Relaxed structures: LaMnIn5

One point defect at a time was put into LaMnIn5: La-on-Mn antisite; In vacancy (11-fold site). The perfect cell has 28 atoms. Its lattice was held, and the atoms relaxed.

LaMnIn5 (P4/mmm), spin-polarized, relaxed in r2SCAN:
{"group": "P4/mmm", "cell": {"a": 4.789, "c": 7.71}, "sites": [["In", "1c", 0.5, 0.5, 0], ["In", "4i", 0, 0.5, 0.3034], ["La", "1a", 0, 0, 0], ["Mn", "1b", 0, 0, 0.5]]}

LaMnIn5 (P4/mmm), spin-polarized, relaxed in r2SCAN+rVV10:
{"group": "P4/mmm", "cell": {"a": 4.755, "c": 7.675}, "sites": [["In", "1c", 0.5, 0.5, 0], ["In", "4i", 0, 0.5, 0.3035], ["La", "1a", 0, 0, 0], ["Mn", "1b", 0, 0, 0.5]]}

A neutral La-on-Mn antisite in LaMnIn5 (P4/mmm), 28-atom cell, spin-polarized, relaxed in r2SCAN:
{"group": "I4/mmm", "cell": {"a": 9.579, "c": 15.42}, "sites": [["In", "8f", 0.25, 0.25, 0.25], ["In", "16n", 0, 0.2506, 0.4014], ["In", "16n", 0, 0.2678, 0.1055], ["La", "2a", 0, 0, 0], ["La", "4d", 0, 0.5, 0.25], ["La", "4e", 0, 0, 0.2519], ["Mn", "2b", 0, 0, 0.5], ["Mn", "4c", 0, 0.5, 0]]}

A neutral La-on-Mn antisite in LaMnIn5 (P4/mmm), 28-atom cell, spin-polarized, relaxed in PBEsol:
{"group": "I4/mmm", "cell": {"a": 9.358, "c": 15.241}, "sites": [["In", "8f", 0.25, 0.25, 0.25], ["In", "16n", 0, 0.2486, 0.4027], ["In", "16n", 0, 0.2704, 0.1038], ["La", "2a", 0, 0, 0], ["La", "4d", 0, 0.5, 0.25], ["La", "4e", 0, 0, 0.2494], ["Mn", "2b", 0, 0, 0.5], ["Mn", "4c", 0, 0.5, 0]]}

A neutral In vacancy (11-fold site) in LaMnIn5 (P4/mmm), 28-atom cell, spin-polarized, relaxed in r2SCAN:
27
Lattice="0 9.5787 0 -9.5787 0 0 4.7894 4.7894 7.7098" pbc="T T T"
La -4.789 0.003 0.003
In -7.212 2.395 0.049
In -2.367 2.395 0.049
La -4.789 4.786 0.003
La 0 4.812 0.006
La 0 9.556 0.006
In -4.789 2.395 2.347
In -7.195 4.714 2.337
In -2.383 4.714 2.337
In -4.789 7.184 2.345
In 0 7.184 2.338
In -7.195 9.654 2.337
In -2.383 9.654 2.337
Mn 0 4.788 3.828
Mn 0 9.581 3.828
Mn -4.789 4.796 3.866
Mn -4.789 9.572 3.866
In 0 11.973 5.218
In -2.38 4.779 5.367
In 2.38 4.779 5.367
In -4.789 7.184 5.413
In 0 7.184 5.408
In -2.38 9.589 5.367
In 2.38 9.589 5.367
In -4.789 11.973 5.378
In -2.364 11.973 7.697
In 2.364 11.973 7.697

A neutral In vacancy (11-fold site) in LaMnIn5 (P4/mmm), 28-atom cell, spin-polarized, relaxed in PBEsol:
27
Lattice="0 9.3577 0 -9.3577 0 0 4.6788 4.6788 7.6206" pbc="T T T"
In -7.039 2.339 0.047
In -2.319 2.339 0.047
La 0 4.694 0.017
La 0 9.342 0.017
In -4.679 2.339 2.338
In -7.035 4.592 2.338
In -2.322 4.592 2.338
In -4.679 7.018 2.341
In 0 7.018 2.327
In -7.035 9.445 2.338
In -2.322 9.445 2.338
Mn -4.679 4.684 3.821
Mn 0 4.714 3.796
Mn 0 9.323 3.796
Mn -4.679 9.353 3.821
In 0 11.697 5.039
In -2.337 4.677 5.295
In 2.337 4.677 5.295
In -4.679 7.018 5.326
In 0 7.018 5.33
In -2.337 9.359 5.295
In 2.337 9.359 5.295
In -4.679 11.697 5.305
La 0 9.364 7.618
In -2.315 11.697 7.609
In 2.315 11.697 7.609
La 0 14.031 7.618

A neutral In vacancy (11-fold site) in LaMnIn5 (P4/mmm), 28-atom cell, spin-polarized, relaxed in r2SCAN+rVV10:
27
Lattice="0 9.5097 0 -9.5097 0 0 4.7549 4.7549 7.6753" pbc="T T T"
La -4.755 0.002 0.001
In -7.159 2.377 0.048
In -2.351 2.377 0.048
La -4.755 4.753 0.001
La 0 4.774 0.009
La 0 9.491 0.009
In -4.755 2.377 2.337
In -7.142 4.676 2.327
In -2.368 4.676 2.327
In -4.755 7.132 2.335
In 0 7.132 2.329
In -7.142 9.589 2.327
In -2.368 9.589 2.327
Mn 0 4.748 3.806
Mn -4.755 4.762 3.849
Mn -4.755 9.503 3.849
Mn 0 9.516 3.806
In 0 11.887 5.193
In -2.364 4.746 5.343
In 2.364 4.746 5.343
In -2.364 9.518 5.343
In 2.364 9.518 5.343
In -4.755 7.132 5.387
In 0 7.132 5.379
In -4.755 11.887 5.357
In -2.349 11.887 7.665
In 2.349 11.887 7.665
